Orthorhombic GaB5N4P2 from first principles

The starting structure is that of BN (P6_3/mmc), with 1/3 of the N replaced by P and 1/6 of the B replaced by Ga in one ordered arrangement.

PBE+D3(BJ): plane-wave DFT (VASP), gave the structure
HSE06@PBE: hybrid DFT (GPAW), at the PBE+D3(BJ) geometry
PET-MAD-S 1.6+D3(BJ): machine-learned potential, relaxed for itself

Computing times, on virtual CPUs of a shared server
Method | k-points | One run
PBE+D3(BJ) (VASP) | 4×10×10 | not given
r2SCAN+D3(BJ) (GPAW) | 4×10×10 | 35 min on 2 CPUs
HSE06@PBE (GPAW) | 3×6×6 | 14 min on 6 CPUs
PET-MAD-S 1.6+D3(BJ) | n/a | under 1 s on 1 CPU
One run is the wall time to compute the 12-atom cell from scratch, at fixed geometry with those k-points, plus any analysis of its bands, orbitals and charges, which differs between methods.

A machine-learned potential finds that this structure, once disturbed, distorts and gains at least 134 meV per atom. The formation energy's elemental references include orthorhombic P. In PBE+D3(BJ), the conduction edge lies off the points of symmetry and was only roughly located, which at times puts the electron mass 10% or more off.

The crystal is orthorhombic (Amm2). Its primitive cell in POSCAR format:
GaB5N4P2
1.0
6.556 0 0
0 1.4102 7.5549
0 -1.4102 7.5549
B N P Ga
5 4 2 1
Direct
0 0.0136 0.0136
0.5 0.0139 0.0139
0.5 0.3293 0.3293
0 0.6624 0.6624
0.5 0.6459 0.6459
0 0.4663 0.4663
0 0.7585 0.7585
0.5 0.5522 0.5522
0 0.1124 0.1124
0.5 0.8951 0.8951
0.5 0.2133 0.2133
0 0.337 0.337

Band gap (eV): PBE+D3(BJ) gives 0.98, HSE06@PBE gives 1.52
Formation energy (eV/atom): PBE+D3(BJ) gives −0.294, PET-MAD-S 1.6+D3(BJ) gives −0.374
Volume per atom (Å³): PBE+D3(BJ) gives 11.64, PET-MAD-S 1.6+D3(BJ) gives 11.78
Harmonic-mean electron mass (m_e): PBE+D3(BJ) gives 0.259

In PBE+D3(BJ) the gap is nearly direct; the conduction edge is mainly B p. The tight-binding model GFN1-xTB disagrees on the band gap, giving 0.35 eV.

At 0 K, PET-MAD-S 1.6+D3(BJ) finds it unstable, with imaginary vibration at the zone centre (down to 83i cm⁻¹).